Monoclinic Li3HF2 from first principles

Li3HF2 was built from LiF (Fm-3m) by replacing 33.3% of the F by H in an ordered pattern.

Method
We optimised the atoms and lattice with plane-wave PBEsol in VASP, keeping the symmetry. We then ran the hybrid HSEsol (VASP) on the result. For comparison we relaxed it with the machine-learned potential PET-OMAD-S and LDA (GPAW).

Computing times, on virtual CPUs of a shared Intel Xeon server
Method | k-points | One run
PBEsol (VASP) | 6×6×6 | not given
LDA (GPAW) | 6×6×6 | 78 s on 2 CPUs
HSEsol (VASP) | 3×3×3 | not given
PET-OMAD-S | n/a | under 1 s on 1 CPU
One run is the wall time to compute the 12-atom cell from scratch, at fixed geometry with those k-points, plus any analysis of its bands, orbitals and charges, which differs between methods.

Structure
data_Li3HF2
_symmetry_space_group_name_H-M 'C2/c'
_symmetry_Int_Tables_number 15
_cell_length_a 4.911
_cell_length_b 8.498
_cell_length_c 4.9
_cell_angle_alpha 90
_cell_angle_beta 109.47
_cell_angle_gamma 90
loop_
_atom_site_label
_atom_site_fract_x
_atom_site_fract_y
_atom_site_fract_z
Li1 0.25 0.75 0
Li2 0.2481 0.4159 0.0018
F1 0 0.7497 0.25
F2 0 0.4163 0.25
H1 0 0.0823 0.25

Li has 4 F at 1.99 to 2.01 and 2 H at 2.00 to 2.02 Å.

Properties
Property | PBEsol | HSEsol | PET-OMAD-S | LDA
Band gap (eV) | 6.13 | 7.59 | n/a | 6.10
Formation energy (eV/atom) | −2.116 | n/a | n/a | −2.245
Volume per atom (Å³) | 8.03 | n/a | 8.02 | 7.77
Mean static permittivity | 9.4 | n/a | n/a | n/a
Bulk modulus (GPa) | 59 | n/a | 57 | 68
Harmonic-mean hole mass (m_e) | 2.35 | n/a | n/a | 2.25

In PBEsol the gap is indirect; the valence edge is mainly H s and F p; the conduction edge is mainly Li p, Li s and F s.

Stability
At 0 K, PBEsol finds no imaginary vibration at the zone centre. Its PBEsol energy of mixing from LiF and LiH in the Fm-3m structure is +19 meV/atom.